Relaxed structures: Ta4WRu

The outermost plane of Ru on both faces of a (110) film of Ta4WRu was replaced by Fe, Co or Os. The film has 24 atoms in its cell. They relaxed, at the in-plane lattice that an earlier step gave it.

A (110) film of Ta4WRu, about 9 Å thick, relaxed in PBEsol:
24
Lattice="9.7368 0 0 0 4.5108 0 0 0 19.7662" pbc="T T F"
Ta 1.567 0 6.53
Ta 8.17 0 6.53
W 0 2.255 6.549
Ta 3.328 2.255 6.543
Ta 6.409 2.255 6.543
Ru 4.868 0 6.747
W 0 0 8.74
Ta 3.293 0 8.75
Ta 6.444 0 8.75
Ta 1.602 2.255 8.737
Ta 8.135 2.255 8.737
Ru 4.868 2.255 8.775
Ta 1.602 0 11.029
Ru 4.868 0 10.992
Ta 8.135 0 11.029
W 0 2.255 11.027
Ta 3.293 2.255 11.016
Ta 6.444 2.255 11.016
Ru 4.868 2.255 13.019
W 0 0 13.217
Ta 3.328 0 13.224
Ta 6.409 0 13.224
Ta 1.567 2.255 13.236
Ta 8.17 2.255 13.236

A (110) film of Ta4WRu, about 9 Å thick, with Fe for the outermost Ru, relaxed in PBEsol:
24
Lattice="9.7368 0 0 0 4.5108 0 0 0 19.7065" pbc="T T F"
Ta 1.575 0 6.514
Ta 8.162 0 6.514
W 0 2.255 6.524
Ta 3.373 2.255 6.555
Ta 6.364 2.255 6.555
Fe 4.868 0 6.832
W 0 0 8.706
Ta 3.307 0 8.709
Ta 6.43 0 8.709
Ta 1.603 2.255 8.708
Ta 8.133 2.255 8.708
Ru 4.868 2.255 8.761
Ru 4.868 0 10.945
Ta 1.603 0 10.998
Ta 8.133 0 10.998
W 0 2.255 11.001
Ta 3.307 2.255 10.998
Ta 6.43 2.255 10.998
Fe 4.868 2.255 12.875
W 0 0 13.182
Ta 3.373 0 13.152
Ta 6.364 0 13.152
Ta 1.575 2.255 13.192
Ta 8.162 2.255 13.192

A (110) film of Ta4WRu, about 9 Å thick, with Co for the outermost Ru, relaxed in PBEsol:
24
Lattice="9.7368 0 0 0 4.5108 0 0 0 19.7065" pbc="T T F"
Ta 1.567 0 6.502
Ta 8.17 0 6.502
W 0 2.255 6.529
Ta 3.356 2.255 6.576
Ta 6.381 2.255 6.576
Co 4.868 0 6.813
W 0 0 8.703
Ta 3.298 0 8.705
Ta 6.439 0 8.705
Ta 1.607 2.255 8.71
Ta 8.13 2.255 8.71
Ru 4.868 2.255 8.767
Ru 4.868 0 10.94
Ta 1.607 0 10.997
Ta 8.13 0 10.997
W 0 2.255 11.004
Ta 3.298 2.255 11.002
Ta 6.439 2.255 11.002
Co 4.868 2.255 12.894
Ta 3.356 0 13.131
Ta 6.381 0 13.131
W 0 0 13.177
Ta 1.567 2.255 13.205
Ta 8.17 2.255 13.205

A (110) film of Ta4WRu, about 9 Å thick, with Os for the outermost Ru, relaxed in PBEsol:
24
Lattice="9.7368 0 0 0 4.5108 0 0 0 19.7065" pbc="T T F"
Ta 1.569 0 6.501
Ta 8.168 0 6.501
W 0 2.255 6.512
Ta 3.345 2.255 6.491
Ta 6.392 2.255 6.491
Os 4.868 0 6.699
W 0 0 8.707
Ta 3.288 0 8.725
Ta 6.449 0 8.725
Ta 1.6 2.255 8.702
Ru 4.868 2.255 8.75
Ta 8.137 2.255 8.702
Ta 1.6 0 11.004
Ru 4.868 0 10.957
Ta 8.137 0 11.004
W 0 2.255 11
Ta 3.288 2.255 10.982
Ta 6.449 2.255 10.982
Os 4.868 2.255 13.007
W 0 0 13.194
Ta 3.345 0 13.216
Ta 6.392 0 13.216
Ta 1.569 2.255 13.205
Ta 8.168 2.255 13.205
